Relaxed structures: BaSi

Hydrostatic pressure was applied to BaSi. The atoms and the lattice relaxed at each pressure.

BaSi (Cmcm), relaxed in PBE (GPAW):
{"group": "Cmcm", "cell": {"a": 5.053, "b": 12.147, "c": 4.152}, "sites": [["Ba", "4c", 0, 0.1394, 0.75], ["Si", "4c", 0, 0.4422, 0.75]]}

BaSi (Cmcm), at 0.5 GPa, relaxed in PBE (GPAW):
{"group": "Cmcm", "cell": {"a": 5.034, "b": 12.064, "c": 4.134}, "sites": [["Ba", "4c", 0, 0.1401, 0.75], ["Si", "4c", 0, 0.4419, 0.75]]}

BaSi (Cmcm), at 1 GPa, relaxed in PBE (GPAW):
{"group": "Cmcm", "cell": {"a": 5.015, "b": 11.991, "c": 4.117}, "sites": [["Ba", "4c", 0, 0.1408, 0.75], ["Si", "4c", 0, 0.4417, 0.75]]}

BaSi (Cmcm), at 1.5 GPa, relaxed in PBE (GPAW):
{"group": "Cmcm", "cell": {"a": 4.996, "b": 11.926, "c": 4.102}, "sites": [["Ba", "4c", 0, 0.1414, 0.75], ["Si", "4c", 0, 0.4416, 0.75]]}
